Ti3VSi2 (Cmmm)

This crystal was modelled from Ti3MoSi2 (Cmmm; itself made from TiSi by substitution) by replacing Mo by V.

r2SCAN: meta-GGA DFT (our DFT code), gave the structure
PBEsol: plane-wave DFT (our DFT code), relaxed for itself

Computing times, on virtual CPUs of a shared AMD EPYC server
Method | k-points | One run
r2SCAN (our DFT code) | 10×10×11 | 61 s on 1 CPU
PBEsol (our DFT code) | 10×10×11 | 43 s on 1 CPU
SCAN (VASP) | 10×10×11 | not given
MS1 (VASP) | 10×10×11 | not given
HSE06 (our DFT code) | 8×8×9 | 74 s on 6 CPUs
One run is the wall time to compute the 6-atom cell from scratch, at fixed geometry with those k-points, plus any analysis of its bands, orbitals and charges, which differs between methods.

The plasma energy is the unscreened one, from the bands' slopes on the Fermi surface, which was sampled on a fine grid of its own, and not on the k-mesh. It is not the plasmon's energy, which is shifted by transitions between bands. Among metals that have been measured, Drude fits to optical data mostly come within 10% of such values for simple and noble metals. They are up to about 40% lower for transition metals and their compounds, and lower still for strongly correlated ones. The mean over directions is a root mean square. The resistivity is only the part that phonons cause in a perfect, ordered crystal, by the Boltzmann equation with harmonic phonons and no thermal expansion. In tests, half of 74 compounds measured 1.1 to 2 times r2SCAN's value, or 1.2 to 2.1 times PBEsol's, in part from their defects. A quarter measured more, carbides often several times as much, and a few about a third less than was computed. The mean over directions is the inverse of the mean conductivity, and is near a polycrystal's value.

The crystal is orthorhombic (Cmmm). Its primitive cell in JSON:
{"lattice_angstrom": [[1.9724, -6.2559, 0.0], [1.9724, 6.2559, 0.0], [0.0, 0.0, 3.5521]], "species": ["Si", "Si", "Ti", "Ti", "Ti", "V"], "fractional": [[0.652, 0.348, 0.5], [0.348, 0.652, 0.5], [0.5, 0.5, 0.0], [0.8275, 0.1725, 0.0], [0.1725, 0.8275, 0.0], [0.0, 0.0, 0.5]]}

At 0 K, r2SCAN finds no imaginary vibration in a supercell of 216 atoms.

Method | Formation energy (eV/atom) | Volume per atom (Å³) | Resistivity from phonons at 300 K (mean over directions), in μΩ cm | Drude plasma energy (mean over directions), in eV
r2SCAN | −0.557 | 14.61 | 49.0 | 3.39
PBEsol | −0.590 | 14.28 | 46.0 | 3.38

It has no band gap in r2SCAN, and the states at the Fermi level are mainly Ti d. It has none in HSE06 either.